Relaxed structures: Cu2In

In Cu2In, every In atom was replaced by Ag, Sn or Bi. Each began in the structure of Cu2In, and the atoms and the lattice relaxed within its symmetry.

Cu2In (P63/mmc), unstable to distortion according to a learned potential, relaxed in MS-PBEl (VASP):
{"group": "P6_3/mmc", "cell": {"a": 4.41, "c": 5.283}, "sites": [["Cu", "2a", 0, 0, 0], ["Cu", "2c", "1/3", "2/3", 0.25], ["In", "2d", "1/3", "2/3", 0.75]]}

Cu2Ag (P63/mmc), unstable to distortion according to a learned potential, relaxed in PBEsol (VASP):
{"group": "P6_3/mmc", "cell": {"a": 4.29, "c": 5.071}, "sites": [["Ag", "2d", "1/3", "2/3", 0.75], ["Cu", "2a", 0, 0, 0], ["Cu", "2c", "1/3", "2/3", 0.25]]}

Cu2Ag (P63/mmc), unstable to distortion according to a learned potential, relaxed in MS-PBEl (VASP):
{"group": "P6_3/mmc", "cell": {"a": 4.306, "c": 5.101}, "sites": [["Ag", "2d", "1/3", "2/3", 0.75], ["Cu", "2a", 0, 0, 0], ["Cu", "2c", "1/3", "2/3", 0.25]]}

Cu2Sn (P63/mmc), unstable to distortion according to a learned potential, relaxed in r2SCAN (VASP):
{"group": "P6_3/mmc", "cell": {"a": 4.441, "c": 5.506}, "sites": [["Cu", "2a", 0, 0, 0], ["Cu", "2c", "1/3", "2/3", 0.25], ["Sn", "2d", "1/3", "2/3", 0.75]]}

Cu2Sn (P63/mmc), unstable to distortion according to a learned potential, relaxed in PBEsol (VASP):
{"group": "P6_3/mmc", "cell": {"a": 4.425, "c": 5.448}, "sites": [["Cu", "2a", 0, 0, 0], ["Cu", "2c", "1/3", "2/3", 0.25], ["Sn", "2d", "1/3", "2/3", 0.75]]}

Cu2Sn (P63/mmc), unstable to distortion according to a learned potential, relaxed in MS-PBEl (VASP):
{"group": "P6_3/mmc", "cell": {"a": 4.439, "c": 5.44}, "sites": [["Cu", "2a", 0, 0, 0], ["Cu", "2c", "1/3", "2/3", 0.25], ["Sn", "2d", "1/3", "2/3", 0.75]]}

Cu2Bi (P63/mmc), unstable to distortion according to a learned potential, relaxed in PBEsol (VASP):
{"group": "P6_3/mmc", "cell": {"a": 4.698, "c": 5.442}, "sites": [["Bi", "2d", "1/3", "2/3", 0.75], ["Cu", "2a", 0, 0, 0], ["Cu", "2c", "1/3", "2/3", 0.25]]}

Cu2Bi (P63/mmc), unstable to distortion according to a learned potential, relaxed in MS-PBEl (VASP):
{"group": "P6_3/mmc", "cell": {"a": 4.717, "c": 5.454}, "sites": [["Bi", "2d", "1/3", "2/3", 0.75], ["Cu", "2a", 0, 0, 0], ["Cu", "2c", "1/3", "2/3", 0.25]]}

Cu2Bi (P63/mmc), held on the lattice of Cu2In, relaxed in r2SCAN (VASP):
{"group": "P6_3/mmc", "cell": {"a": 4.416, "c": 5.297}, "sites": [["Bi", "2d", "1/3", "2/3", 0.75], ["Cu", "2a", 0, 0, 0], ["Cu", "2c", "1/3", "2/3", 0.25]]}

Cu2Bi (P63/mmc), held on the lattice of Cu2In, relaxed in PBEsol (VASP):
{"group": "P6_3/mmc", "cell": {"a": 4.394, "c": 5.269}, "sites": [["Bi", "2d", "1/3", "2/3", 0.75], ["Cu", "2a", 0, 0, 0], ["Cu", "2c", "1/3", "2/3", 0.25]]}

Cu2Bi (P63/mmc), held on the lattice of Cu2In, relaxed in MS-PBEl (VASP):
{"group": "P6_3/mmc", "cell": {"a": 4.411, "c": 5.285}, "sites": [["Bi", "2d", "1/3", "2/3", 0.75], ["Cu", "2a", 0, 0, 0], ["Cu", "2c", "1/3", "2/3", 0.25]]}
